Trigonal CuMo3 from first principles

This crystal was derived from CuAl3 (R-3m; itself made from Al by substitution) by replacing Al by Mo.

The geometry is from PBE (VASP, 500 eV cutoff) under symmetry constraints. Values from the machine-learned potential SevenNet-0 follow a separate relaxation.

Computing times, on virtual CPUs of a shared server
Method | k-points | One run
PBE (VASP) | 14×14×14 | 1.8 min on 2 CPUs
LAK (VASP) | 14×14×14 | 5.1 min on 4 CPUs
SevenNet-0 | n/a | under 1 s on 1 CPU
One run is the wall time to compute the 4-atom cell from scratch, at fixed geometry with those k-points, plus any analysis of its bands, orbitals and charges, which differs between methods.

A machine-learned potential finds that this structure, once disturbed, distorts and gains at least 248 meV per atom. The plasma energy is the unscreened one, from the bands' slopes on the Fermi surface, which was sampled on a fine grid of its own, and not on the k-mesh. It is not the plasmon's energy, which is shifted by transitions between bands. Among metals that have been measured, Drude fits to optical data mostly come within 10% of such values for simple and noble metals. They are up to about 40% lower for transition metals and their compounds, and lower still for strongly correlated ones. The mean over directions is a root mean square, and can be far from the value in any one direction: here the values in the basal plane and along c differ by a factor of up to 1.8. The product ρλ of resistivity and mean free path follows from the Fermi surface alone, which was sampled on a fine grid of its own, and not on the k-mesh. It assumes one mean free path λ for all electrons, and gives neither ρ nor λ by itself. The smaller it is, the less resistivity a thin film's or wire's surfaces add. As a guide to real films it is rough: among metals that have been measured, fits to resistivity against thickness match it for some, and are larger for most, at times tenfold. The mean over directions is a harmonic one, and can be far from the value in any one direction: here the values in the basal plane and along c differ by a factor of up to 3.1.

Formation energy (eV/atom): PBE gives 0.391, SevenNet-0 gives 0.198
Volume per atom (Å³): PBE gives 15.30, SevenNet-0 gives 14.95
Drude plasma energy (mean over directions), in eV: PBE gives 6.22
Resistivity times mean free path, ρλ (mean over directions), in 10⁻¹⁶ Ω m²: PBE gives 6.64

It has no band gap in PBE, and the states at the Fermi level are mainly Mo d. The force field EAM disagrees on the volume per atom, giving 16.46 Å³.

At 0 K, SevenNet-0 finds it unstable against strain. In PBE it is unstable against its elements.

The crystal is trigonal, R-3m (No. 166, hexagonal axes), with a = 2.729 Å, c = 28.477 Å. Its sites are Mo 3a (0, 0, 0), 6c (0, 0, 0.2467); Cu 3b (0, 0, 1/2).